Relaxed structures: In6AsSb5

One point defect at a time was put into In6AsSb5: Sb-on-In antisite (site 2 of 4); Sb vacancy (next to 6 In and 2 Sb); In-on-Sb antisite (next to 6 In and 2 Sb). The perfect cell has 24 atoms. Its lattice was held, and the atoms relaxed.

In6AsSb5 (Amm2), relaxed in PBEsol:
{"group": "Amm2", "cell": {"a": 17.171, "b": 5.957, "c": 6.184}, "sites": [["As", "2a", 0, 0, 0.4723], ["In", "2a", 0, 0, 0.9538], ["In", "2b", 0.5, 0, 0.05], ["In", "4c", 0.1548, 0, 0.6003], ["In", "4c", 0.3346, 0, 0.3929], ["Sb", "2b", 0.5, 0, 0.5469], ["Sb", "4c", 0.1722, 0, 0.1072], ["Sb", "4c", 0.3243, 0, 0.8881]]}

In6AsSb5 (Amm2), relaxed in r2SCAN (doubtful: it relaxed to a cell whose proportions differ from the given one's by over 8%):
{"group": "Amm2", "cell": {"a": 18.724, "b": 6.007, "c": 6.035}, "sites": [["As", "2a", 0, 0, 0.4769], ["In", "2a", 0, 0, 0.9685], ["In", "2b", 0.5, 0, 0.0146], ["In", "4c", 0.1493, 0, 0.5142], ["In", "4c", 0.3388, 0, 0.4914], ["Sb", "2b", 0.5, 0, 0.5142], ["Sb", "4c", 0.1714, 0, 0.0159], ["Sb", "4c", 0.324, 0, 0.9914]]}

A neutral Sb-on-In antisite (site 2 of 4) in In6AsSb5 (Amm2), 24-atom cell, relaxed in PBEsol:
24
Lattice="0 5.9571 0 0 0 -6.1845 -17.1713 0 0" pbc="T T T"
As 0 2.979 -6.024
In -8.586 0 -5.867
Sb -8.586 2.979 -5.802
Sb -14.167 0 -5.634
Sb -3.004 0 -5.634
In -14.412 2.979 -5.593
In -2.759 2.979 -5.593
In -11.401 0 -3.882
In -5.771 0 -3.882
Sb -11.552 2.979 -3.868
Sb -5.619 2.979 -3.868
In 0 2.979 -3.181
Sb -8.586 0 -2.796
As 0 0 -2.761
In -8.586 2.979 -2.695
In -14.374 0 -2.595
In -2.797 0 -2.595
Sb -14.172 2.979 -2.466
Sb -2.999 2.979 -2.466
Sb -11.474 0 -0.81
Sb -5.697 0 -0.81
In -11.408 2.979 -0.744
In -5.764 2.979 -0.744
Sb 0 0 -0.087

A neutral Sb vacancy (next to 6 In and 2 Sb) in In6AsSb5 (Amm2), 24-atom cell, relaxed in PBEsol:
23
Lattice="0 5.9571 0 0 0 -6.1845 -17.1713 0 0" pbc="T T T"
Sb -13.699 0 -6.065
In -8.667 0 -5.825
In -14.524 2.979 -5.755
Sb -8.67 2.979 -5.78
In -2.705 2.979 -5.566
Sb -2.916 0 -5.528
In -11.409 0 -4.068
Sb -5.603 2.979 -3.744
In -5.863 0 -3.611
In -0.107 2.979 -3.444
Sb -11.551 2.979 -3.314
As -17.136 0 -3.248
In -14.401 0 -2.887
Sb -8.706 0 -2.673
Sb -14.347 2.979 -2.732
In -8.532 2.979 -2.673
In -2.619 0 -2.449
Sb -2.997 2.979 -2.415
In -5.82 2.979 -0.61
Sb -5.624 0 -0.541
In -11.58 2.979 -0.286
As -0.016 2.979 -0.184
In -16.958 0 -0.137

A neutral Sb vacancy (next to 6 In and 2 Sb) in In6AsSb5 (Amm2), 24-atom cell, relaxed in r2SCAN (doubtful: it relaxed to a cell whose proportions differ from the given one's by over 8%):
23
Lattice="0 6.0066 0 0 0 -6.0352 -18.7245 0 0" pbc="T T T"
Sb -5.966 0 -5.99
As -18.649 3.003 -5.952
In -6.368 3.003 -6.019
In -18.408 0 -5.885
Sb -15.292 0 -5.94
In -9.969 0 -5.868
In -15.869 3.003 -5.89
Sb -3.144 0 -5.831
Sb -9.345 3.003 -5.848
In -2.7 3.003 -5.833
In -12.639 0 -4.535
Sb -12.699 3.003 -3.217
In -6.475 0 -2.96
In -18.669 3.003 -2.963
Sb -6.001 3.003 -2.994
As -18.665 0 -2.891
In -15.879 0 -2.892
Sb -15.535 3.003 -2.891
Sb -9.396 0 -2.802
In -2.723 0 -2.809
In -9.528 3.003 -2.848
Sb -3.173 3.003 -2.809
In -12.397 3.003 -0.234

A neutral In-on-Sb antisite (next to 6 In and 2 Sb) in In6AsSb5 (Amm2), 24-atom cell, relaxed in PBEsol:
24
Lattice="0 5.9571 0 0 0 -6.1845 -17.1713 0 0" pbc="T T T"
In -8.619 0 -5.75
In -14.48 2.979 -5.756
Sb -8.572 2.979 -5.796
Sb -14.221 0 -5.644
In -2.721 2.979 -5.556
Sb -2.945 0 -5.482
In -11.434 0 -4.003
Sb -11.518 2.979 -3.773
In -5.782 0 -3.699
Sb -5.592 2.979 -3.711
In -0.007 2.979 -3.4
As -0.014 0 -3.083
Sb -8.609 0 -2.686
Sb -14.218 2.979 -2.655
In -8.582 2.979 -2.673
In -14.454 0 -2.577
In -2.701 0 -2.428
Sb -2.947 2.979 -2.417
In -11.527 0 -0.938
In -11.415 2.979 -0.677
Sb -5.589 0 -0.626
In -5.744 2.979 -0.605
In -17.153 0 -0.206
As -0.041 2.979 -0.073
